W2NbS4Se2 (Cm)

This crystal was modelled from W2MoS4Se2 (Cm; itself made from WS2 by substitution) by replacing Mo by Nb.

The DFT code relaxed the cell in PBE+D3(BJ), with the DFT code's soft PAW datasets, plane waves to 420 eV, Gaussian smearing of 0.1 eV.

Computing times, on virtual CPUs of a shared Intel Xeon (Granite Rapids) server
Method | k-points | One run
PBE+D3(BJ) | 10×10×4 | 3.4 min on 2 CPUs
One run is the wall time to compute the 9-atom cell from scratch, at fixed geometry with those k-points, plus any analysis of its bands, orbitals and charges, which differs between methods.

The density of states is a broadened average over interpolated bands, and can be 20% or more from the value at the Fermi level itself. The formation energy's elemental references include the S8 molecule.

The crystal is monoclinic (Cm). Its primitive cell in POSCAR format:
W2NbS4Se2
1.0
6.1352 -1.6279 0.1166
6.1352 1.6279 0.1166
-4.9072 0 8.2564
S Se Nb W
4 2 1 2
Direct
0.1075 0.1075 0.4772
0.3371 0.3371 0.416
0.4413 0.4413 0.1396
0.6664 0.6664 0.0797
0.7666 0.7666 0.811
0.0085 0.0085 0.744
0.6674 0.6674 0.3365
0.3297 0.3297 0.6619
0.0008 0.0008 0.0028

Formation energy (eV/atom): PBE+D3(BJ) gives −0.901
Volume per atom (Å³): PBE+D3(BJ) gives 18.53
Density of states at E_F (states/eV per atom): PBE+D3(BJ) gives 0.37

It has no band gap in PBE+D3(BJ), and the states at the Fermi level are mainly W d, Nb d and S p.